Relaxed structures: ZnHfO3

In ZnHfO3, a fraction x of the Zn atoms was replaced by Mg. Every composition used one cell of 10 atoms with 2 of these sites, and the atoms and the lattice relaxed.

MgZnHf2O6 (R3), relaxed in PBEsol (GPAW):
{"group": "R3", "cell": {"a": 5.273, "c": 14.248}, "sites": [["Hf", "3a", 0, 0, 0.4956], ["Hf", "3a", 0, 0, 0.9999], ["Mg", "3a", 0, 0, 0.7059], ["O", "9b", 0.0078, 0.3105, 0.0965], ["O", "9b", 0.0101, 0.7048, 0.5985], ["Zn", "3a", 0, 0, 0.2163]]}

MgZnHf2O6 (R3), relaxed in PBE (SIESTA):
{"group": "R3", "cell": {"a": 5.338, "c": 14.367}, "sites": [["Hf", "3a", 0, 0, 0.0011], ["Hf", "3a", 0, 0, 0.5052], ["Mg", "3a", 0, 0, 0.2928], ["O", "9b", 0.0338, 0.3552, 0.5702], ["O", "9b", 0.0412, 0.6811, 0.0681], ["Zn", "3a", 0, 0, 0.7832]]}

MgHfO3 (R3c), relaxed in PBE (SIESTA):
{"group": "R3c", "cell": {"a": 5.332, "c": 14.337}, "sites": [["Hf", "6a", 0, 0, 0.0043], ["Mg", "6a", 0, 0, 0.292], ["O", "18b", 0.038, 0.3606, 0.5674]]}
